Computed properties of K2PbHfSe4 (P2/m)

The starting structure is a calculated one from the Alexandria database (agm004859635).

The geometry is from PBEsol (VASP, 450 eV cutoff) under symmetry constraints. Values from the hybrid HSE06 (VASP), the machine-learned potential PET-OMat-S and r2SCAN (VASP) follow a separate relaxation.

Computing times, on virtual CPUs of a shared AMD EPYC server
Method | k-points | One run
PBEsol (VASP) | 4×6×3 | 94 s on 1 CPU
r2SCAN (VASP) | 4×6×3 | 3.5 min on 1 CPU
SCAN+rVV10 (VASP) | 4×6×3 | 2.3 min on 2 CPUs
r2SCANh (VASP) | 2×4×2 | 2.9 min on 16 CPUs
HSE06 (VASP) | 2×4×2 | 3.5 min on 16 CPUs
PET-OMat-S | n/a | under 1 s on 1 CPU
One run is the wall time to compute the 8-atom cell from scratch, at fixed geometry with those k-points, plus any analysis of its bands, orbitals and charges, which differs between methods. Semilocal runs correct the energies, forces and stresses of r2SCANh (VASP) and HSE06 (VASP) for a coarse k-mesh, and a single run's time leaves them out.

Spin-orbit coupling is left out of the properties listed below, though the crystal holds Pb. The HSE06 k-mesh is coarse, which can put its gap about 0.05 eV off.

The crystal is monoclinic (P2/m). Its primitive cell in fractional coordinates:
a, b, c = 7.392, 4.062, 7.8 Å; α, β, γ = 90°, 106.58°, 90°
K 0 0 0
K 0.5 0.5 0
Se 0.2718 0 0.7071
Se 0.7282 0 0.2929
Se 0.2938 0.5 0.303
Se 0.7062 0.5 0.697
Hf 0.5 0 0.5
Pb 0 0.5 0.5

K has 6 Se at 3.16 to 3.45 Å; Hf has 6 Se at 2.65 to 2.73 Å; Pb has 6 Se at 2.99 to 3.00 Å.

Band gap (eV): PBEsol gives 0.44, HSE06 gives 1.18, r2SCAN gives 0.82
Formation energy (eV/atom): PBEsol gives −1.124, HSE06 gives −1.268, PET-OMat-S gives −1.140, r2SCAN gives −1.339
Volume per atom (Å³): PBEsol gives 28.06, HSE06 gives 28.93, PET-OMat-S gives 29.56, r2SCAN gives 28.86
Bulk modulus (GPa): PBEsol gives 38, PET-OMat-S gives 34, r2SCAN gives 39
Harmonic-mean hole mass (m_e): PBEsol gives 0.35, r2SCAN gives 0.39
Shear modulus (GPa): PBEsol gives 23, PET-OMat-S gives 21, r2SCAN gives 24

In PBEsol the gap is indirect; the valence edge is mainly Se p and Pb s; the conduction edge is mainly Hf d.

At 0 K, PBEsol finds no imaginary vibration at the zone centre.